Orthorhombic Ru2PS from first principles

The starting structure is that of TaS (P-6m2), with half of the S replaced by P and Ta replaced by Ru in one ordered arrangement.

How was it computed?
Our DFT code relaxed the cell in LDA, with our DFT code's soft PAW datasets, plane waves to 420 eV, Gaussian smearing of 0.1 eV. A copy was also relaxed with the machine-learned potential SevenNet-0.

Computing times, on virtual CPUs of a shared Intel Xeon (Granite Rapids) server
Method | k-points | One run
LDA (our DFT code) | 11×12×6 | 56 s on 1 CPU
r2SCAN (VASP) | 11×12×6 | not given
SevenNet-0 | n/a | under 1 s on 1 CPU
One run is the wall time to compute the 4-atom cell from scratch, at fixed geometry with those k-points, plus any analysis of its bands, orbitals and charges, which differs between methods.

A machine-learned potential finds that this structure, once disturbed, distorts and gains at least 154 meV per atom. The density of states is a broadened average over interpolated bands, and can be 20% or more from the value at the Fermi level itself. The formation energy's elemental references include orthorhombic P and the S8 molecule. The Fermi velocity is from interpolated bands, which at times puts it 10 to 20% too low.

Where are the atoms?
The crystal is orthorhombic (Pmm2). Its primitive cell in extended XYZ format, in Å:
4
Lattice="3.1084 0 0 0 2.8779 0 0 0 6.2149" pbc="T T T"
P 0 1.439 0.039
S 1.554 1.439 3.133
Ru 0 0 1.835
Ru 1.554 0 5.351

What is known of its stability?
At 0 K, SevenNet-0 finds it unstable against strain.

What does the calculation predict?
Formation energy (eV/atom): LDA gives −0.268, SevenNet-0 gives −0.361
Volume per atom (Å³): LDA gives 13.90, SevenNet-0 gives 14.62
Density of states at E_F (states/eV per atom): LDA gives 0.57
Mean Fermi velocity (10⁵ m/s): LDA gives 3.3

It has no band gap in LDA, and the states at the Fermi level are mainly Ru d.